Relaxed structures: AuInO2

A uniaxial stress strained AuInO2 along [11-20]. Positive strain is tensile. The atoms and the rest of the lattice relaxed, so that the only stress is the imposed one.

AuInO2 (R-3m), -1% uniaxial strain along [11-20], relaxed in r2SCAN (VASP):
{"group": "C2/m", "cell": {"a": 5.777, "b": 3.291, "c": 6.497, "beta": 107.22}, "sites": [["Au", "2a", 0, 0, 0], ["In", "2d", 0, 0.5, 0.5], ["O", "4i", 0.1111, 0, 0.3307]]}

AuInO2 (R-3m), -1% uniaxial strain along [11-20], relaxed in PBEsol (VASP):
{"group": "C2/m", "cell": {"a": 5.757, "b": 3.28, "c": 6.473, "beta": 107.2}, "sites": [["Au", "2a", 0, 0, 0], ["In", "2d", 0, 0.5, 0.5], ["O", "4i", 0.1108, 0, 0.3293]]}

AuInO2 (R-3m), -2% uniaxial strain along [11-20], relaxed in r2SCAN (VASP):
{"group": "C2/m", "cell": {"a": 5.795, "b": 3.258, "c": 6.512, "beta": 107.21}, "sites": [["Au", "2a", 0, 0, 0], ["In", "2d", 0, 0.5, 0.5], ["O", "4i", 0.1118, 0, 0.3302]]}

AuInO2 (R-3m), -2% uniaxial strain along [11-20], relaxed in PBEsol (VASP):
{"group": "C2/m", "cell": {"a": 5.775, "b": 3.247, "c": 6.488, "beta": 107.17}, "sites": [["Au", "2a", 0, 0, 0], ["In", "2d", 0, 0.5, 0.5], ["O", "4i", 0.1117, 0, 0.3287]]}

AuInO2 (R-3m), -3% uniaxial strain along [11-20], relaxed in r2SCAN (VASP):
{"group": "C2/m", "cell": {"a": 5.813, "b": 3.225, "c": 6.525, "beta": 107.15}, "sites": [["Au", "2a", 0, 0, 0], ["In", "2d", 0, 0.5, 0.5], ["O", "4i", 0.1128, 0, 0.3296]]}

AuInO2 (R-3m), -3% uniaxial strain along [11-20], relaxed in PBEsol (VASP):
{"group": "C2/m", "cell": {"a": 5.793, "b": 3.214, "c": 6.503, "beta": 107.11}, "sites": [["Au", "2a", 0, 0, 0], ["In", "2d", 0, 0.5, 0.5], ["O", "4i", 0.1128, 0, 0.328]]}

AuInO2 (R-3m), -3% uniaxial strain along [11-20], other dimensions held, relaxed in r2SCAN (VASP):
{"group": "C2/m", "cell": {"a": 5.759, "b": 3.225, "c": 6.483, "beta": 107.22}, "sites": [["Au", "2a", 0, 0, 0], ["In", "2d", 0, 0.5, 0.5], ["O", "4i", 0.1121, 0, 0.3297]]}

AuInO2 (R-3m), -3% uniaxial strain along [11-20], other dimensions held, relaxed in PBEsol (VASP):
{"group": "C2/m", "cell": {"a": 5.739, "b": 3.214, "c": 6.459, "beta": 107.23}, "sites": [["Au", "2a", 0, 0, 0], ["In", "2d", 0, 0.5, 0.5], ["O", "4i", 0.1119, 0, 0.3283]]}
